Crystal record: CaFe2Ni3 (P6/mmm)

The starting structure is a calculated one from the Alexandria database (agm002331259).

Structure relaxed by r2SCAN in the program VASP. Also run on that structure: TPSS (VASP). Relaxed separately: PBEsol (VASP) and the machine-learned potential SevenNet-0.

Computing times, on virtual CPUs of a shared Intel Xeon server
Method | k-points | One run
r2SCAN (VASP) | 9×9×10 | not given
r2SCAN (GPAW) | 9×9×10 | 4.7 min on 8 CPUs
PBEsol (VASP) | 9×9×10 | not given
TPSS (VASP) | 9×9×10 | not given
OFR2 (VASP) | 9×9×10 | not given
SevenNet-0 | n/a | under 1 s on 1 CPU
PBEsol+DMFT (w2dynamics) | 8×8×8 | not given
One run is the wall time to compute the 6-atom cell from scratch, at fixed geometry with those k-points, plus any analysis of its bands, orbitals and charges, which differs between methods. DMFT's k-points and times are for primitive cells, which can have fewer atoms, and one run covers its bands and all the iterations of its loop.

r2SCAN tends to overstate a metal's moments. The density of states is a broadened average over interpolated bands, and can be 20% or more from the value at the Fermi level itself. Bulk CaFe2Ni3 was computed with parallel spins. At its relaxed geometry under PBEsol, one antiparallel start ends about 45 meV per magnetic atom higher, and no other order was tried.

Hexagonal, P6/mmm (No. 191), with a = 5.079 Å, c = 3.813 Å
Ca 1a (0, 0, 0)
Fe 2c (1/3, 2/3, 0)
Ni 3g (0, 1/2, 1/2)

At 0 K, SevenNet-0 finds no imaginary vibration in a supercell of 48 atoms.

Property | r2SCAN | PBEsol | SevenNet-0 | TPSS
Formation energy (eV/atom) | −0.074 | −0.009 | −0.015 | n/a
Spin moment per atom (μB) | 1.24 | 1.16 | n/a | 1.21
Volume per atom (Å³) | 14.20 | 13.69 | 14.40 | n/a
Bulk modulus (GPa) | n/a | n/a | 126 | n/a
Density of states within 0.4 eV of E_F (states/eV per atom) | 0.52 | 0.83 | n/a | 0.72

It has no band gap in r2SCAN, and the states at the Fermi level are mainly Ni d and Fe d. Dynamical mean-field theory (PBEsol+DMFT in w2dynamics; U = 6.6 eV and J = 0.82 eV on Fe d; U = 8.5 eV and J = 0.93 eV on Ni d) describes the paramagnet at 600 K. Such results depend on U and J. The paramagnet is a bad metal, in which d electrons of Fe scatter too strongly to form quasiparticles, so it has no mass enhancement. It has unscreened d moments of up to 2.4 μB.